Relaxed structures: Zn3S2Se

In Zn3S2Se, every Zn atom was replaced by Cd or Hg. Each began in the structure of Zn3S2Se, and the atoms and the lattice relaxed within its symmetry.

Zn3S2Se (R3m), relaxed in HSE06:
{"group": "R3m", "cell": {"a": 3.9, "c": 57.415}, "sites": [["S", "3a", 0, 0, 0.1805], ["S", "3a", 0, 0, 0.4011], ["S", "3a", 0, 0, 0.6805], ["S", "3a", 0, 0, 0.9597], ["Se", "3a", 0, 0, 0.5704], ["Se", "3a", 0, 0, 0.7912], ["Zn", "3a", 0, 0, 0.0007], ["Zn", "3a", 0, 0, 0.2213], ["Zn", "3a", 0, 0, 0.442], ["Zn", "3a", 0, 0, 0.6134], ["Zn", "3a", 0, 0, 0.7215], ["Zn", "3a", 0, 0, 0.8342]]}
